Relaxed structures: Ba3SiO5

In Ba3SiO5, one Ba atom in 12 (8-fold site) was replaced by Ti or Er. All runs used one cell of 36 atoms, in which the atoms and the lattice relaxed.

Ba3SiO5 (I4/mcm), relaxed in r2SCAN+D3(BJ)-ATM+SOC (our DFT code):
{"group": "I4/mcm", "cell": {"a": 7.27, "c": 11.252}, "sites": [["Ba", "4a", 0, 0, 0.25], ["Ba", "8h", 0.182, 0.318, 0], ["O", "4c", 0, 0, 0], ["O", "16l", 0.1276, 0.3724, 0.3373], ["Si", "4b", 0, 0.5, 0.25]]}

Ti substituting for Ba (8-fold site) in Ba3SiO5 (I4/mcm), 1 in 12, relaxed in r2SCAN (our DFT code):
{"group": "Amm2", "cell": {"a": 11.45, "b": 10.098, "c": 10.28}, "sites": [["Ba", "2a", 0, 0, 0.838], ["Ba", "2b", 0.5, 0, 0.3172], ["Ba", "2b", 0.5, 0, 0.6752], ["Ba", "4d", 0, 0.208, 0.5326], ["Ba", "4e", 0.5, 0.1808, 0.9954], ["Ba", "8f", 0.2541, 0.2397, 0.2499], ["O", "4c", 0.1567, 0, 0.6246], ["O", "4c", 0.167, 0, 0.3634], ["O", "4c", 0.3331, 0, 0.1189], ["O", "4c", 0.3503, 0, 0.8656], ["O", "4d", 0, 0.1937, 0.2736], ["O", "4e", 0.5, 0.2438, 0.2461], ["O", "8f", 0.1721, 0.1314, 0.97], ["O", "8f", 0.3331, 0.1286, 0.4982], ["Si", "4c", 0.2458, 0, 0.4991], ["Si", "4c", 0.2542, 0, 0.9848], ["Ti", "2a", 0, 0, 0.2892]]}

Ti substituting for Ba (8-fold site) in Ba3SiO5 (I4/mcm), 1 in 12, relaxed in PBEsol (our DFT code):
{"group": "Amm2", "cell": {"a": 11.397, "b": 9.989, "c": 10.179}, "sites": [["Ba", "2a", 0, 0, 0.8395], ["Ba", "2b", 0.5, 0, 0.3176], ["Ba", "2b", 0.5, 0, 0.6741], ["Ba", "4d", 0, 0.2084, 0.5337], ["Ba", "4e", 0.5, 0.1803, 0.9953], ["Ba", "8f", 0.2548, 0.2402, 0.2498], ["O", "4c", 0.1564, 0, 0.6271], ["O", "4c", 0.1656, 0, 0.3621], ["O", "4c", 0.3342, 0, 0.1207], ["O", "4c", 0.3517, 0, 0.8641], ["O", "4d", 0, 0.1938, 0.2739], ["O", "4e", 0.5, 0.2441, 0.2459], ["O", "8f", 0.1719, 0.1335, 0.969], ["O", "8f", 0.3341, 0.1303, 0.4976], ["Si", "4c", 0.2457, 0, 0.4994], ["Si", "4c", 0.2544, 0, 0.9849], ["Ti", "2a", 0, 0, 0.2889]]}

Ti substituting for Ba (8-fold site) in Ba3SiO5 (I4/mcm), 1 in 12, relaxed in BEEF-vdW (VASP):
{"group": "Amm2", "cell": {"a": 11.535, "b": 10.223, "c": 10.446}, "sites": [["Ba", "2a", 0, 0, 0.8344], ["Ba", "2b", 0.5, 0, 0.3166], ["Ba", "2b", 0.5, 0, 0.6784], ["Ba", "4d", 0, 0.2078, 0.5305], ["Ba", "4e", 0.5, 0.1817, 0.9965], ["Ba", "8f", 0.2542, 0.2386, 0.252], ["O", "4c", 0.1568, 0, 0.6236], ["O", "4c", 0.169, 0, 0.364], ["O", "4c", 0.3311, 0, 0.1181], ["O", "4c", 0.3508, 0, 0.8673], ["O", "4d", 0, 0.1928, 0.2713], ["O", "4e", 0.5, 0.2428, 0.2471], ["O", "8f", 0.1706, 0.1306, 0.968], ["O", "8f", 0.3341, 0.1282, 0.4991], ["Si", "4c", 0.2466, 0, 0.4996], ["Si", "4c", 0.2533, 0, 0.9843], ["Ti", "2a", 0, 0, 0.2898]]}

Ti substituting for Ba (8-fold site) in Ba3SiO5 (I4/mcm), 1 in 12, relaxed in r2SCAN+D3(BJ)-ATM+SOC (our DFT code):
{"group": "Amm2", "cell": {"a": 11.431, "b": 10.06, "c": 10.226}, "sites": [["Ba", "2a", 0, 0, 0.8392], ["Ba", "2b", 0.5, 0, 0.3173], ["Ba", "2b", 0.5, 0, 0.6743], ["Ba", "4d", 0, 0.2069, 0.5324], ["Ba", "4e", 0.5, 0.1805, 0.9951], ["Ba", "8f", 0.254, 0.2404, 0.249], ["O", "4c", 0.1566, 0, 0.6253], ["O", "4c", 0.1667, 0, 0.363], ["O", "4c", 0.3338, 0, 0.1196], ["O", "4c", 0.3498, 0, 0.865], ["O", "4d", 0, 0.1944, 0.273], ["O", "4e", 0.5, 0.2442, 0.246], ["O", "8f", 0.1722, 0.1319, 0.9712], ["O", "8f", 0.333, 0.129, 0.4983], ["Si", "4c", 0.2457, 0, 0.499], ["Si", "4c", 0.2543, 0, 0.9854], ["Ti", "2a", 0, 0, 0.2877]]}
